Relaxed structures: In3Ga2N5

A uniaxial stress strained In3Ga2N5 along [010]. Positive strain is tensile. Indices refer to the conventional cell of the ordered crystal (Cm). On the cubic axes of the simpler crystal in which Ga and In aren't told apart, [010] is of the type <110>. The atoms and the rest of the lattice relaxed, so that the only stress is the imposed one.

In3Ga2N5 (Cm), -0.75% uniaxial strain along [010], relaxed in PBEsol (VASP):
{"group": "Cm", "cell": {"a": 11.271, "b": 3.348, "c": 8.311, "beta": 119.3}, "sites": [["Ga", "2a", 0.4024, 0, 0.6095], ["Ga", "2a", 0.4948, 0.5, 0.9881], ["In", "2a", 0.1, 0.5, 0.3918], ["In", "2a", 0.1987, 0, 0.7986], ["In", "2a", 0.2988, 0.5, 0.2061], ["N", "2a", 0.0841, 0.5, 0.121], ["N", "2a", 0.2137, 0, 0.5512], ["N", "2a", 0.3131, 0.5, 0.9587], ["N", "2a", 0.4043, 0, 0.3769], ["N", "2a", 0.4902, 0.5, 0.7481]]}

In3Ga2N5 (Cm), +0.75% uniaxial strain along [010], relaxed in PBEsol (VASP):
{"group": "Cm", "cell": {"a": 11.262, "b": 3.399, "c": 8.291, "beta": 119.84}, "sites": [["Ga", "2a", 0.4027, 0, 0.6099], ["Ga", "2a", 0.4949, 0.5, 0.9883], ["In", "2a", 0.1007, 0.5, 0.3926], ["In", "2a", 0.1993, 0, 0.7996], ["In", "2a", 0.2993, 0.5, 0.2071], ["N", "2a", 0.0835, 0.5, 0.1201], ["N", "2a", 0.2132, 0, 0.5506], ["N", "2a", 0.3126, 0.5, 0.9582], ["N", "2a", 0.404, 0, 0.3763], ["N", "2a", 0.4899, 0.5, 0.7474]]}

In3Ga2N5 (Cm), +1.5% uniaxial strain along [010], relaxed in PBEsol (VASP):
{"group": "Cm", "cell": {"a": 11.258, "b": 3.424, "c": 8.282, "beta": 120.12}, "sites": [["Ga", "2a", 0.4028, 0, 0.61], ["Ga", "2a", 0.495, 0.5, 0.9884], ["In", "2a", 0.101, 0.5, 0.393], ["In", "2a", 0.1996, 0, 0.8001], ["In", "2a", 0.2995, 0.5, 0.2075], ["N", "2a", 0.0831, 0.5, 0.1197], ["N", "2a", 0.2129, 0, 0.5503], ["N", "2a", 0.3124, 0.5, 0.9579], ["N", "2a", 0.4038, 0, 0.376], ["N", "2a", 0.4897, 0.5, 0.7471]]}

In3Ga2N5 (Cm), +1.5% uniaxial strain along [010], other dimensions held, relaxed in PBEsol (VASP):
{"group": "Cm", "cell": {"a": 11.267, "b": 3.424, "c": 8.301, "beta": 119.56}, "sites": [["Ga", "2a", 0.4027, 0, 0.6097], ["Ga", "2a", 0.495, 0.5, 0.9885], ["In", "2a", 0.1011, 0.5, 0.3934], ["In", "2a", 0.1998, 0, 0.8003], ["In", "2a", 0.2996, 0.5, 0.2075], ["N", "2a", 0.0834, 0.5, 0.1201], ["N", "2a", 0.2129, 0, 0.5504], ["N", "2a", 0.3123, 0.5, 0.9577], ["N", "2a", 0.4036, 0, 0.3755], ["N", "2a", 0.4897, 0.5, 0.747]]}
